Relaxed structures: LaCuIn

In LaCuIn, one In atom in 9 was replaced by Mg or Sn. All runs used one cell of 27 atoms, in which the atoms and the lattice relaxed.

LaCuIn (P31m), relaxed in r2SCAN:
{"group": "P31m", "cell": {"a": 7.575, "c": 4.259}, "sites": [["Cu", "1a", 0, 0, 0.0001], ["Cu", "2b", "1/3", "2/3", 0.5], ["In", "3c", 0, 0.2405, 0.5], ["La", "3c", 0, 0.5821, 0.9999]]}

LaCuIn (P31m), relaxed in PBEsol:
{"group": "P31m", "cell": {"a": 7.422, "c": 4.254}, "sites": [["Cu", "1a", 0, 0, 0.0001], ["Cu", "2b", "1/3", "2/3", 0.5002], ["In", "3c", 0, 0.2427, 0.5], ["La", "3c", 0, 0.582, 0.9999]]}

LaCuIn (P31m), relaxed in HSE06:
{"group": "P31m", "cell": {"a": 7.629, "c": 4.258}, "sites": [["Cu", "1a", 0, 0, 0.0002], ["Cu", "2b", "1/3", "2/3", 0.5], ["In", "3c", 0, 0.2415, 0.5001], ["La", "3c", 0, 0.5832, 0.9998]]}

LaCuIn (P31m), relaxed in HSE12s:
{"group": "P31m", "cell": {"a": 7.633, "c": 4.302}, "sites": [["Cu", "1a", 0, 0, 0.9998], ["Cu", "2b", "1/3", "2/3", 0.5], ["In", "3c", 0, 0.2408, 0.4999], ["La", "3c", 0, 0.5842, 0.0002]]}

Mg substituting for In in LaCuIn (P31m), 1 in 9, relaxed in r2SCAN:
27
Lattice="-3.7909 6.566 4.2538 -3.7911 -6.5669 4.255 7.5826 -0.0003 4.255" pbc="T T T"
In -0.909 -1.565 2.12
In 1.81 0.005 2.12
Mg -0.865 1.498 2.131
La -2.217 3.841 4.22
La -2.19 -3.812 4.254
La 1.584 -2.744 4.257
La -3.16 -0.005 4.265
Cu 0.017 -0.03 4.271
La 4.396 -0.009 4.254
La 1.585 2.734 4.265
In -0.921 1.596 6.335
Cu 0.006 -4.373 6.389
Cu -3.78 -2.214 6.384
Cu 3.784 -2.192 6.389
In -0.9 -1.579 6.403
In 1.817 -0.01 6.403
Cu -3.798 2.216 6.37
Cu 3.807 2.167 6.384
Cu -0.02 4.398 6.37
La 1.58 -2.737 8.544
La -3.164 0.011 8.5
Cu -0.014 0.025 8.514
La 1.572 2.746 8.5
In -0.93 -1.575 10.623
In 1.829 0.018 10.623
In -0.916 1.586 10.68
Cu 0.007 -0.012 12.744

Mg substituting for In in LaCuIn (P31m), 1 in 9, relaxed in PBEsol:
27
Lattice="-3.7153 6.4351 4.2502 -3.714 -6.4349 4.2509 7.4297 -0.001 4.2509" pbc="T T T"
In -0.898 -1.547 2.118
In 1.788 0.004 2.118
Mg -0.862 1.494 2.13
La -2.147 -3.737 4.248
La 4.31 -0.01 4.248
La -2.175 3.767 4.224
La 1.551 -2.687 4.25
La -3.096 -0.008 4.263
Cu 0.016 -0.028 4.266
La 1.555 2.677 4.263
In -0.909 1.574 6.335
Cu 0.004 -4.288 6.382
Cu -3.705 -2.161 6.38
Cu 3.712 -2.148 6.382
In -0.892 -1.562 6.394
In 1.798 -0.009 6.394
Cu 3.724 2.128 6.38
Cu -3.721 2.168 6.363
Cu -0.017 4.306 6.363
La 1.548 -2.681 8.529
La -3.099 0.011 8.492
Cu -0.01 0.018 8.505
La 1.54 2.689 8.492
In -0.916 -1.556 10.616
In 1.806 0.015 10.616
In -0.905 1.568 10.662
Cu 0.004 -0.007 12.734

Mg substituting for In in LaCuIn (P31m), 1 in 9, relaxed in HSE06:
27
Lattice="-3.8238 6.623 4.2519 -3.8147 -6.6187 4.2534 7.6393 -0.0057 4.2534" pbc="T T T"
In -0.913 -1.588 2.119
In 1.831 -0.003 2.119
Mg -0.88 1.524 2.13
La -2.205 -3.848 4.25
La 4.435 -0.015 4.25
La -2.243 3.885 4.217
La 1.596 -2.764 4.258
La -3.174 -0.005 4.267
Cu 0.019 -0.034 4.268
La 1.592 2.746 4.267
In -0.934 1.617 6.323
Cu 0.007 -4.41 6.387
Cu -3.802 -2.218 6.38
Cu 3.816 -2.211 6.387
In -0.905 -1.596 6.405
In 1.834 -0.014 6.405
Cu -3.827 2.238 6.368
Cu 3.822 2.184 6.38
Cu -0.025 4.433 6.368
La 1.588 -2.751 8.539
La -3.18 0.01 8.494
Cu -0.016 0.028 8.512
La 1.581 2.759 8.494
In -0.942 -1.593 10.616
In 1.851 0.019 10.616
In -0.926 1.604 10.683
Cu 0.008 -0.015 12.739

Mg substituting for In in LaCuIn (P31m), 1 in 9, relaxed in HSE12s:
27
Lattice="-3.8275 6.6294 4.2959 -3.8168 -6.6241 4.2972 7.645 -0.0066 4.2972" pbc="T T T"
In -0.912 -1.582 2.141
In 1.826 -0.001 2.141
Mg -0.88 1.524 2.153
La -2.207 -3.863 4.291
La 1.593 -2.759 4.3
La -3.17 -0.01 4.314
Cu 0.019 -0.033 4.312
La 4.449 -0.02 4.291
La 1.594 2.741 4.314
La -2.253 3.902 4.267
Cu -3.806 -2.216 6.449
In -0.931 1.613 6.388
Cu -3.83 2.239 6.433
Cu 3.822 2.188 6.449
Cu -0.024 4.436 6.433
Cu 0.009 -4.415 6.451
Cu 3.819 -2.215 6.451
In -0.904 -1.593 6.467
In 1.832 -0.013 6.467
La 1.583 -2.741 8.619
La -3.169 0.009 8.583
Cu -0.013 0.023 8.598
La 1.577 2.749 8.583
In -0.939 -1.589 10.728
In 1.845 0.019 10.728
In -0.924 1.601 10.791
Cu 0.005 -0.009 12.872

Sn substituting for In in LaCuIn (P31m), 1 in 9, relaxed in r2SCAN:
27
Lattice="-3.7886 6.5621 4.2634 -3.7795 -6.5574 4.2643 7.5686 -0.0056 4.2643" pbc="T T T"
Cu 0 -0.001 0.025
In -0.91 -1.602 2.141
In 1.842 -0.013 2.141
Sn -0.92 1.593 2.132
Cu -0.005 0.009 4.244
La -2.209 -3.825 4.267
La 1.587 -2.749 4.26
La -3.167 0.008 4.261
La 4.417 0.001 4.267
La 1.576 2.747 4.261
La -2.206 3.821 4.294
Cu 0.001 -4.378 6.396
Cu -3.798 -2.171 6.384
Cu 3.791 -2.189 6.396
In -0.921 -1.579 6.387
In 1.827 0.008 6.387
In -0.907 1.572 6.414
Cu -3.789 2.171 6.408
Cu 3.779 2.204 6.384
Cu 0.014 4.367 6.408
La 1.577 -2.731 8.503
La -3.166 -0.006 8.529
Cu 0.003 -0.005 8.522
La 1.588 2.739 8.529
In -0.911 1.578 10.641
In -0.903 -1.575 10.66
In 1.816 -0.005 10.66

Sn substituting for In in LaCuIn (P31m), 1 in 9, relaxed in PBEsol:
27
Lattice="-3.7085 6.4234 4.2629 -3.7011 -6.4196 4.2637 7.4101 -0.0045 4.2637" pbc="T T T"
Cu 0 0 0.023
In -0.9 -1.58 2.14
In 1.818 -0.01 2.14
Sn -0.909 1.575 2.132
Cu -0.005 0.008 4.246
La -2.16 -3.739 4.267
La 1.555 -2.694 4.261
La -3.106 0.008 4.26
La 4.318 0.001 4.267
La 1.546 2.694 4.26
La -2.158 3.737 4.289
Cu 0.001 -4.285 6.393
Cu -3.716 -2.13 6.386
Cu 3.71 -2.143 6.393
In -0.909 -1.56 6.387
In 1.805 0.007 6.387
In -0.898 1.556 6.409
Cu -3.709 2.126 6.405
Cu 3.703 2.153 6.386
Cu 0.013 4.275 6.405
La 1.547 -2.68 8.505
La -3.104 -0.006 8.528
Cu 0.003 -0.005 8.521
La 1.557 2.685 8.528
In -0.901 1.56 10.643
In -0.894 -1.557 10.658
In 1.795 -0.004 10.658

Sn substituting for In in LaCuIn (P31m), 1 in 9, relaxed in HSE06:
27
Lattice="-3.8103 6.5996 4.2693 -3.8026 -6.5961 4.2708 7.6137 -0.0049 4.2708" pbc="T T T"
Cu -0.001 0.002 0.026
In -0.917 -1.616 2.144
In 1.858 -0.013 2.144
Sn -0.926 1.605 2.136
La -2.231 -3.854 4.275
La 1.592 -2.757 4.263
La -3.175 0.01 4.266
Cu -0.005 0.008 4.25
La 4.453 0.005 4.275
La 1.579 2.755 4.266
La -2.221 3.847 4.3
Cu 0.001 -4.403 6.407
Cu -3.821 -2.183 6.394
Cu 3.812 -2.202 6.407
In -0.928 -1.594 6.397
In 1.845 0.006 6.397
In -0.914 1.583 6.426
Cu -3.813 2.181 6.416
Cu 3.801 2.218 6.394
Cu 0.017 4.393 6.416
La 1.583 -2.742 8.518
La -3.177 -0.005 8.543
Cu 0.003 -0.006 8.534
La 1.592 2.749 8.543
In -0.91 -1.589 10.675
In 1.831 -0.006 10.675
In -0.919 1.592 10.652

Sn substituting for In in LaCuIn (P31m), 1 in 9, relaxed in HSE12s:
27
Lattice="-3.8192 6.6151 4.2975 -3.8092 -6.6101 4.2987 7.6291 -0.0062 4.2987" pbc="T T T"
Cu 0.001 -0.002 0.024
Sn -0.926 1.604 2.149
In -0.915 -1.616 2.158
In 1.857 -0.016 2.158
La -2.241 -3.867 4.305
La 1.592 -2.758 4.292
La -3.174 0.013 4.291
Cu -0.004 0.006 4.279
La 4.469 0.007 4.305
La 1.576 2.755 4.291
La -2.228 3.858 4.325
Cu 0 -4.413 6.448
Cu -3.828 -2.184 6.436
Cu 3.822 -2.207 6.448
In -0.927 -1.594 6.439
In 1.844 0.006 6.439
Cu 3.806 2.223 6.436
In -0.914 1.583 6.469
Cu -3.822 2.185 6.458
Cu 0.018 4.402 6.458
La 1.585 -2.745 8.576
La -3.179 -0.004 8.6
Cu 0.003 -0.004 8.59
La 1.592 2.751 8.6
In -0.91 -1.589 10.745
In 1.831 -0.006 10.745
In -0.919 1.592 10.721
